Relaxed structures: Sc3ZrN4

One point defect at a time was put into Sc3ZrN4: N vacancy (next to 4 Sc and 2 Zr); Sc vacancy (site 2 of 2); Zr vacancy. The perfect cell has 32 atoms. Its lattice was held, and the atoms relaxed.

Sc3ZrN4 (Cmmm), relaxed in r2SCAN:
{"group": "Cmmm", "cell": {"a": 6.391, "b": 9.03, "c": 3.196}, "sites": [["N", "4h", 0.2488, 0.5, 0.5], ["N", "4i", 0, 0.2511, 0], ["Sc", "2a", 0, 0, 0], ["Sc", "4f", 0.25, 0.25, 0.5], ["Zr", "2b", 0, 0.5, 0]]}

Sc3ZrN4 (Cmmm), relaxed in PBEsol:
{"group": "Cmmm", "cell": {"a": 6.345, "b": 8.967, "c": 3.173}, "sites": [["N", "4h", 0.2492, 0.5, 0.5], ["N", "4i", 0, 0.2509, 0], ["Sc", "2a", 0, 0, 0], ["Sc", "4f", 0.25, 0.25, 0.5], ["Zr", "2b", 0, 0.5, 0]]}

Sc3ZrN4 (Cmmm), relaxed in r2SCAN+D3(BJ):
{"group": "Cmmm", "cell": {"a": 6.366, "b": 8.996, "c": 3.184}, "sites": [["N", "4h", 0.2491, 0.5, 0.5], ["N", "4i", 0, 0.251, 0], ["Sc", "2a", 0, 0, 0], ["Sc", "4f", 0.25, 0.25, 0.5], ["Zr", "2b", 0, 0.5, 0]]}

A neutral N vacancy (next to 4 Sc and 2 Zr) in Sc3ZrN4 (Cmmm), 32-atom cell, relaxed in r2SCAN:
{"group": "Imm2", "cell": {"a": 9.03, "b": 12.784, "c": 6.391}, "sites": [["N", "2a", 0, 0, 0.2481], ["N", "2b", 0, 0.5, 0.2496], ["N", "2b", 0, 0.5, 0.7495], ["N", "4d", 0, 0.2489, 0.7494], ["N", "4d", 0, 0.2492, 0.2502], ["N", "8e", 0.248, 0.1247, 0.5005], ["N", "8e", 0.2499, 0.3755, 0.4995], ["Sc", "4c", 0.2423, 0.5, 0.2495], ["Sc", "4c", 0.2485, 0, 0.2497], ["Sc", "4d", 0, 0.1297, 0.0086], ["Sc", "4d", 0, 0.3753, 0.9983], ["Sc", "8e", 0.2477, 0.2488, 0.7504], ["Zr", "4d", 0, 0.1288, 0.493], ["Zr", "4d", 0, 0.3752, 0.5021]]}

A neutral N vacancy (next to 4 Sc and 2 Zr) in Sc3ZrN4 (Cmmm), 32-atom cell, relaxed in PBEsol:
{"group": "Imm2", "cell": {"a": 8.967, "b": 12.692, "c": 6.345}, "sites": [["N", "2a", 0, 0, 0.2487], ["N", "2b", 0, 0.5, 0.2493], ["N", "2b", 0, 0.5, 0.7501], ["N", "4d", 0, 0.2488, 0.7497], ["N", "4d", 0, 0.2489, 0.2502], ["N", "8e", 0.2481, 0.1246, 0.5006], ["N", "8e", 0.2498, 0.1244, 0.9994], ["Sc", "4c", 0.242, 0.5, 0.2497], ["Sc", "4c", 0.2486, 0, 0.2498], ["Sc", "4d", 0, 0.1297, 0.0081], ["Sc", "4d", 0, 0.3753, 0.9983], ["Sc", "8e", 0.2477, 0.2488, 0.7503], ["Zr", "4d", 0, 0.1291, 0.4928], ["Zr", "4d", 0, 0.3754, 0.5022]]}

A neutral N vacancy (next to 4 Sc and 2 Zr) in Sc3ZrN4 (Cmmm), 32-atom cell, relaxed in r2SCAN+D3(BJ):
{"group": "Imm2", "cell": {"a": 8.996, "b": 12.735, "c": 6.366}, "sites": [["N", "2a", 0, 0, 0.2503], ["N", "2a", 0, 0, 0.7506], ["N", "2b", 0, 0.5, 0.7523], ["N", "4d", 0, 0.2508, 0.75], ["N", "4d", 0, 0.2511, 0.2503], ["N", "8e", 0.2481, 0.3753, 0.4995], ["N", "8e", 0.25, 0.3755, 0.0006], ["Sc", "4c", 0.2426, 0, 0.7504], ["Sc", "4c", 0.2486, 0.5, 0.7502], ["Sc", "4d", 0, 0.1247, 0.0015], ["Sc", "4d", 0, 0.3705, 0.9917], ["Sc", "8e", 0.2478, 0.2511, 0.2496], ["Zr", "4d", 0, 0.1248, 0.498], ["Zr", "4d", 0, 0.3714, 0.5066]]}

A neutral Sc vacancy (site 2 of 2) in Sc3ZrN4 (Cmmm), 32-atom cell, relaxed in r2SCAN:
{"group": "C2/m", "cell": {"a": 11.063, "b": 12.784, "c": 6.391, "beta": 125.29}, "sites": [["N", "4i", 0.2392, 0.5, 0.7352], ["N", "4i", 0.2453, 0, 0.7438], ["N", "8j", 0.0012, 0.3767, 0.2472], ["N", "8j", 0.0035, 0.1341, 0.2688], ["N", "8j", 0.2473, 0.2472, 0.2485], ["Sc", "2b", 0, 0.5, 0], ["Sc", "2c", 0, 0, 0.5], ["Sc", "2d", 0, 0.5, 0.5], ["Sc", "4g", 0, 0.2511, 0], ["Sc", "4h", 0, 0.2536, 0.5], ["Sc", "8j", 0.2426, 0.1231, 0.9961], ["Zr", "8j", 0.2401, 0.1229, 0.4828]]}

A neutral Sc vacancy (site 2 of 2) in Sc3ZrN4 (Cmmm), 32-atom cell, relaxed in PBEsol:
{"group": "C2/m", "cell": {"a": 10.985, "b": 12.692, "c": 6.345, "beta": 125.28}, "sites": [["N", "4i", 0.2394, 0.5, 0.7359], ["N", "4i", 0.2458, 0, 0.7448], ["N", "8j", 0.0012, 0.3766, 0.2473], ["N", "8j", 0.0031, 0.1336, 0.2678], ["N", "8j", 0.2474, 0.2475, 0.2484], ["Sc", "2b", 0, 0.5, 0], ["Sc", "2c", 0, 0, 0.5], ["Sc", "2d", 0, 0.5, 0.5], ["Sc", "4g", 0, 0.2506, 0], ["Sc", "4h", 0, 0.2533, 0.5], ["Sc", "8j", 0.2432, 0.1232, 0.9965], ["Zr", "8j", 0.2412, 0.1231, 0.4847]]}

A neutral Sc vacancy (site 2 of 2) in Sc3ZrN4 (Cmmm), 32-atom cell, relaxed in r2SCAN+D3(BJ):
{"group": "C2/m", "cell": {"a": 11.021, "b": 12.735, "c": 6.366, "beta": 125.29}, "sites": [["N", "4i", 0.2394, 0, 0.243], ["N", "4i", 0.2456, 0.5, 0.2469], ["N", "8j", 0.0012, 0.1233, 0.255], ["N", "8j", 0.0033, 0.3662, 0.2384], ["N", "8j", 0.2474, 0.2526, 0.7463], ["Sc", "2a", 0, 0, 0], ["Sc", "2b", 0, 0.5, 0], ["Sc", "2c", 0, 0, 0.5], ["Sc", "4g", 0, 0.2464, 0], ["Sc", "4h", 0, 0.2492, 0.5], ["Sc", "8j", 0.2427, 0.3769, 0.9893], ["Zr", "8j", 0.2403, 0.3771, 0.4974]]}

A neutral Zr vacancy in Sc3ZrN4 (Cmmm), 32-atom cell, relaxed in r2SCAN:
{"group": "Immm", "cell": {"a": 6.391, "b": 9.03, "c": 12.784}, "sites": [["N", "4g", 0, 0.2477, 0], ["N", "4h", 0, 0.2356, 0.5], ["N", "8l", 0, 0.2546, 0.2551], ["N", "8m", 0.2358, 0, 0.1358], ["N", "8m", 0.2419, 0.5, 0.123], ["Sc", "2a", 0, 0, 0], ["Sc", "2c", 0, 0, 0.5], ["Sc", "4i", 0, 0, 0.252], ["Sc", "16o", 0.2425, 0.2574, 0.3783], ["Zr", "2d", 0, 0.5, 0], ["Zr", "4j", 0, 0.5, 0.2547]]}

A neutral Zr vacancy in Sc3ZrN4 (Cmmm), 32-atom cell, relaxed in PBEsol:
{"group": "Immm", "cell": {"a": 6.345, "b": 8.967, "c": 12.692}, "sites": [["N", "4g", 0, 0.2478, 0], ["N", "4h", 0, 0.236, 0.5], ["N", "8l", 0, 0.2542, 0.2548], ["N", "8m", 0.2361, 0, 0.1353], ["N", "8m", 0.2427, 0.5, 0.1232], ["Sc", "2a", 0, 0, 0], ["Sc", "2c", 0, 0, 0.5], ["Sc", "4i", 0, 0, 0.2519], ["Sc", "16o", 0.243, 0.257, 0.3781], ["Zr", "2d", 0, 0.5, 0], ["Zr", "4j", 0, 0.5, 0.2543]]}

A neutral Zr vacancy in Sc3ZrN4 (Cmmm), 32-atom cell, relaxed in r2SCAN+D3(BJ):
{"group": "Immm", "cell": {"a": 6.366, "b": 8.996, "c": 12.735}, "sites": [["N", "4g", 0, 0.2478, 0], ["N", "4h", 0, 0.236, 0.5], ["N", "8l", 0, 0.2544, 0.2548], ["N", "8m", 0.236, 0, 0.1354], ["N", "8m", 0.2423, 0.5, 0.1231], ["Sc", "2a", 0, 0, 0], ["Sc", "2c", 0, 0, 0.5], ["Sc", "4i", 0, 0, 0.252], ["Sc", "16o", 0.2426, 0.2573, 0.3783], ["Zr", "2d", 0, 0.5, 0], ["Zr", "4j", 0, 0.5, 0.2548]]}
